Relaxed structures: Ca2Au2AsSb

One point defect at a time was put into Ca2Au2AsSb: Ca vacancy (site 1 of 2); Au-on-As antisite; Sb vacancy. The perfect cell has 24 atoms. Its lattice was held, and the atoms relaxed.

A neutral Ca vacancy (site 1 of 2) in Ca2Au2AsSb (P3m1), 24-atom cell, relaxed in PBEsol:
23
Lattice="-4.5191 0 -7.7218 4.5191 0 -7.7218 4.5191 -7.8274 0" pbc="T T T"
Ca 0 -0.178 -11.849
Ca 2.27 -3.695 -11.705
Au 2.222 -6.479 -10.446
Au 0 -2.645 -9.757
Au 4.519 -2.613 -9.813
Sb 4.519 -5.275 -9.666
Sb 0 -5.363 -9.319
Sb -2.297 -1.176 -9.33
Sb 2.297 -1.176 -9.33
Ca 2.375 -3.975 -7.697
Ca 6.663 -3.975 -7.697
Ca 4.519 -7.68 -7.645
Au 0 -5.327 -6.342
Au -2.274 -1.272 -6.256
Au 2.274 -1.272 -6.256
Au 4.519 -5.249 -5.757
As 0 -2.665 -5.796
As 4.519 -2.638 -5.75
As 2.238 -6.524 -5.514
As 6.8 -6.524 -5.514
Ca 2.249 -3.695 -3.983
Ca 0 -0.224 -4.03
Au 2.297 -6.479 -2.724

A neutral Ca vacancy (site 1 of 2) in Ca2Au2AsSb (P3m1), 24-atom cell, relaxed in r2SCAN:
23
Lattice="-4.5365 0 -8.0442 4.5365 0 -8.0442 4.5365 -7.8574 0" pbc="T T T"
Ca 0 -0.021 -12.382
Ca 2.305 -3.881 -12.256
Au 2.247 -6.544 -10.467
Au 6.826 -6.544 -10.467
Au 0 -2.648 -10.45
Au 4.536 -2.606 -10.305
Sb 4.536 -5.255 -10.064
Sb -2.263 -1.289 -9.901
Sb 2.263 -1.289 -9.901
Sb 0 -5.275 -9.836
Ca 4.536 -7.793 -7.994
Ca 2.329 -3.955 -8.004
Ca 6.744 -3.955 -8.004
Au 0 -5.264 -6.343
Au -2.28 -1.295 -6.304
Au 2.28 -1.295 -6.304
Au 4.536 -5.244 -6.082
As 2.281 -6.541 -5.957
As 6.792 -6.541 -5.957
As 0 -2.62 -6.049
As 4.536 -2.635 -6.002
Ca 2.231 -3.881 -4.212
Ca 0 -0.062 -4.168

A neutral Au-on-As antisite in Ca2Au2AsSb (P3m1), 24-atom cell, relaxed in PBEsol:
24
Lattice="-4.5191 0 -7.7218 4.5191 0 -7.7218 4.5191 -7.8274 0" pbc="T T T"
Ca 4.494 -7.646 -11.738
Ca 2.26 -4.13 -11.722
Au -0.005 -2.582 -10.376
Au 6.779 -6.536 -9.876
Au 2.26 -6.514 -9.61
Sb -2.26 -1.331 -9.588
Sb 2.26 -1.341 -9.635
Sb -0.021 -5.145 -9.467
Sb 4.541 -5.145 -9.467
Ca -2.26 -3.803 -7.724
Ca 2.26 -3.804 -7.673
Ca 0.041 -0.105 -7.687
Ca 4.478 -0.105 -7.687
Au -0.083 -5.167 -6.108
Au 4.602 -5.167 -6.108
Au 2.26 -6.549 -6.021
Au -2.26 -1.421 -5.879
As 6.779 -6.554 -5.824
Au 2.26 -1.328 -5.85
As 0.002 -2.61 -5.556
As 4.517 -2.61 -5.556
Ca 2.26 -4.109 -4.081
Ca 4.544 -7.646 -4.016
Au 0.005 -2.582 -2.654

A neutral Au-on-As antisite in Ca2Au2AsSb (P3m1), 24-atom cell, relaxed in r2SCAN:
24
Lattice="-4.5365 0 -8.0442 4.5365 0 -8.0442 4.5365 -7.8574 0" pbc="T T T"
Ca -0.007 -0.003 -16.034
Ca -0.049 -0.019 -12.281
Ca 2.268 -3.941 -12.208
Au 6.805 -6.551 -10.514
Au 0.008 -2.621 -10.288
Au 4.529 -2.621 -10.288
Au 2.268 -6.536 -10.172
Sb -0.025 -5.249 -10.062
Sb 4.561 -5.249 -10.062
Sb 2.268 -1.285 -10.063
Sb -2.268 -1.308 -10.029
Ca 2.268 -3.921 -8.004
Ca 0.007 -0.003 -7.99
Au 2.268 -1.309 -6.183
Au 2.268 -6.551 -6.075
As 6.805 -6.556 -6.103
Au -0.08 -5.195 -6.148
Au 4.616 -5.195 -6.148
As 0.007 -2.616 -6.1
As 4.529 -2.616 -6.1
Au -2.268 -1.404 -6.123
Ca 2.268 -3.881 -4.248
Ca 0.049 -0.019 -4.237
Ca 2.268 -3.927 -0.003

A neutral Sb vacancy in Ca2Au2AsSb (P3m1), 24-atom cell, relaxed in PBEsol:
23
Lattice="-4.5191 0 -7.7218 4.5191 0 -7.7218 4.5191 -7.8274 0" pbc="T T T"
Ca 4.519 -7.769 -11.673
Ca 2.245 -3.725 -11.722
Au 2.283 -6.441 -9.879
Au 6.755 -6.441 -9.879
Sb 0 -5.058 -9.752
Au 4.519 -4.952 -9.818
Au 0 -2.385 -9.762
Sb -2.442 -1.277 -9.632
Sb 2.442 -1.277 -9.632
Ca 4.519 -7.608 -7.905
Ca 2.247 -3.892 -7.775
Ca 0 -7.6 -7.723
Au -2.258 -1.207 -6.111
Au 2.258 -1.207 -6.111
Au 4.519 -5.115 -5.966
As 2.267 -6.422 -5.75
As 6.771 -6.422 -5.75
Au 0 -5.106 -5.818
As 0 -2.51 -5.785
As 4.519 -2.513 -5.826
Ca 4.519 -7.82 -4.062
Ca 2.274 -3.725 -4
Ca 2.273 -3.892 -0.053
